Relaxed structures: ZrNi4Zn

In ZrNi4Zn, one Zr atom in 4 was replaced by Ti, Nb or Hf. All runs used one cell of 24 atoms, in which the atoms and the lattice relaxed.

ZrNi4Zn (F-43m), relaxed in PBEsol (Quantum ESPRESSO):
{"group": "F-43m", "cell": {"a": 6.681}, "sites": [["Ni", "16e", 0.1242, 0.1242, 0.6242], ["Zn", "4c", 0.25, 0.25, 0.25], ["Zr", "4a", 0, 0, 0]]}

Ti substituting for Zr in ZrNi4Zn (F-43m), 1 in 4, relaxed in PBEsol (Quantum ESPRESSO):
{"group": "P-43m", "cell": {"a": 6.65}, "sites": [["Ni", "4e", 0.3755, 0.3755, 0.6245], ["Ni", "12i", 0.1225, 0.1225, 0.6276], ["Ti", "1a", 0, 0, 0], ["Zn", "4e", 0.2445, 0.2445, 0.2445], ["Zr", "3c", 0, 0.5, 0.5]]}

Nb substituting for Zr in ZrNi4Zn (F-43m), 1 in 4, relaxed in PBEsol (Quantum ESPRESSO):
{"group": "P-43m", "cell": {"a": 6.658}, "sites": [["Nb", "1a", 0, 0, 0], ["Ni", "4e", 0.3754, 0.3754, 0.6246], ["Ni", "12i", 0.1226, 0.1226, 0.6276], ["Zn", "4e", 0.2472, 0.2472, 0.2472], ["Zr", "3c", 0, 0.5, 0.5]]}

Hf substituting for Zr in ZrNi4Zn (F-43m), 1 in 4, relaxed in PBEsol (Quantum ESPRESSO):
{"group": "P-43m", "cell": {"a": 6.673}, "sites": [["Hf", "1a", 0, 0, 0], ["Ni", "4e", 0.3758, 0.3758, 0.6242], ["Ni", "12i", 0.1235, 0.1235, 0.6254], ["Zn", "4e", 0.2493, 0.2493, 0.2493], ["Zr", "3c", 0, 0.5, 0.5]]}
